Relaxed structures: Cr3Ga

In Cr3Ga, every Cr atom was replaced by Mn or Mo. Each began in the structure of Cr3Ga, and the atoms and the lattice relaxed within its symmetry.

Mn3Ga (Pm-3n), spin-polarized, relaxed in PBEsol:
{"group": "Pm-3n", "cell": {"a": 4.46}, "sites": [["Ga", "2a", 0, 0, 0], ["Mn", "6c", 0, 0.5, 0.25]]}

Mn3Ga (Pm-3n), spin-polarized, relaxed in r2SCAN (doubtful):
{"group": "Pm-3n", "cell": {"a": 4.972}, "sites": [["Ga", "2a", 0, 0, 0], ["Mn", "6c", 0, 0.5, 0.25]]}

Mo3Ga (Pm-3n), held on the lattice of Cr3Ga, relaxed in PBEsol:
{"group": "Pm-3n", "cell": {"a": 4.535}, "sites": [["Ga", "2a", 0, 0, 0], ["Mo", "6c", 0, 0.5, 0.25]]}

Mo3Ga (Pm-3n), held on the lattice of Cr3Ga, relaxed in r2SCAN:
{"group": "Pm-3n", "cell": {"a": 4.554}, "sites": [["Ga", "2a", 0, 0, 0], ["Mo", "6c", 0, 0.5, 0.25]]}
